Crystal record: Li2CdGeS2Te2 (Fmm2)

This crystal was modelled from Ag2HgGeS2Te2 (Fmm2) by replacing Hg by Cd, then replacing Ag by Li.

How was it computed?
r2SCAN: meta-GGA DFT, gave the structure
HSE06: hybrid DFT, relaxed for itself
PBEsol: plane-wave DFT, relaxed for itself

Computing times, on virtual CPUs of a shared AMD EPYC server
Method | k-points | One run
r2SCAN | 7×7×7 | 2 min on 1 CPU
PBEsol | 7×7×7 | 83 s on 1 CPU
HSE06 | 7×7×7 | 94 s on 8 CPUs
One run is the wall time to compute the 8-atom cell from scratch, at fixed geometry with those k-points, plus any analysis of its bands, orbitals and charges, which differs between methods.

Spin-orbit coupling is left out of the properties listed below, though the crystal holds Te. The formation energy's elemental references include the S8 molecule.

Where are the atoms?
The crystal is orthorhombic (Fmm2). Its primitive cell in fractional coordinates:
a, b, c = 7.272, 7.141, 5.942 Å; α, β, γ = 66.81°, 64.51°, 48.68°
S 0.6198 0.1798 0.3802
S 0.1798 0.6198 0.8202
Ge 0.2828 0.2828 0.7172
Li 0.4935 0.4935 0.0065
Li 0.9935 0.9935 0.5065
Te 0.3815 0.9138 0.0862
Te 0.9138 0.3815 0.6185
Cd 0.7849 0.7849 0.2151

Li has 2 S at 2.43 and 2 Te at 2.73 Å; Cd has 2 S at 2.66 and 2 Te at 2.80 Å; Ge has 2 S at 2.26 and 2 Te at 2.56 Å.

What does the calculation predict?
Property | r2SCAN | HSE06 | PBEsol
Band gap (eV) | 0.79 | 1.31 | 0.37
Formation energy (eV/atom) | −0.774 | −0.755 | −0.630
Volume per atom (Å³) | 25.81 | 25.79 | 25.05
Bulk modulus (GPa) | n/a | n/a | 33
Harmonic-mean electron mass (m_e) | 0.307 | 0.304 | 0.272
Shear modulus (GPa) | n/a | n/a | 14

In r2SCAN the gap is direct; the valence edge is mainly Te p; the conduction edge is mainly Te p, Ge s and Cd s.

What is known of its stability?
At 0 K, r2SCAN finds no imaginary vibration at the zone centre.